Monoclinic HfTi7Mo6 from first principles

HfTi7Mo6 was built from Ti4Mo3 (R-3m) by replacing 12.5% of the Ti by Hf in an ordered pattern.

Method
The geometry is from r2SCAN (500 eV cutoff) under symmetry constraints. Single-point runs followed with the hybrid HSE06. Values from PBEsol and the machine-learned potential PET-MAD-S 1.6 follow a separate relaxation.

Computing times, on virtual CPUs of a shared Intel Xeon server
Method | k-points | One run
r2SCAN | 7×5×5 | 3.6 min on 2 CPUs
PBEsol | 7×5×5 | 3.8 min on 1 CPU
HSE06 | 7×5×5 | 4.6 min on 8 CPUs
HISS | 7×5×5 | 5.8 min on 8 CPUs
PET-MAD-S 1.6 | n/a | under 1 s on 1 CPU
One run is the wall time to compute the 14-atom cell from scratch, at fixed geometry with those k-points, plus any analysis of its bands, orbitals and charges, which differs between methods.

HSE06 tends to make a metal's bands too wide and its moments too large, so a GGA is often nearer to measurement. The density of states is a broadened average over interpolated bands, and can be 20% or more from the value at the Fermi level itself.

Structure
The crystal is monoclinic (Pm). Its primitive cell in fractional coordinates:
a, b, c = 4.465, 7.105, 7.775 Å; α, β, γ = 111.41°, 90°, 90°
Hf 0 0.8647 0.2883
Ti 0.5 0.8711 0.7907
Ti 0 0.1309 0.7101
Ti 0.5 0.1334 0.211
Ti 0.5 0.2922 0.9323
Ti 0 0.3014 0.4329
Ti 0.5 0.7006 0.0574
Ti 0 0.7059 0.5768
Mo 0 0.0074 0.9971
Mo 0.5 0.0071 0.5089
Mo 0 0.4299 0.143
Mo 0.5 0.4338 0.6453
Mo 0 0.5611 0.8529
Mo 0.5 0.5605 0.3533

Stability
At 0 K, PET-MAD-S 1.6 finds no imaginary vibration in a supercell of 28 atoms.

Properties
Formation energy (eV/atom): r2SCAN gives −0.028, PBEsol gives −0.043, PET-MAD-S 1.6 gives −0.076
Volume per atom (Å³): r2SCAN gives 16.40, PBEsol gives 15.93, PET-MAD-S 1.6 gives 16.41
Bulk modulus (GPa): PET-MAD-S 1.6 gives 144
Density of states within 0.4 eV of E_F (states/eV per atom): r2SCAN gives 1.36, HSE06 gives 1.02, PBEsol gives 1.45

It has no band gap in r2SCAN, and the states at the Fermi level are mainly Ti d and Mo d. It has none in HSE06 or HISS either.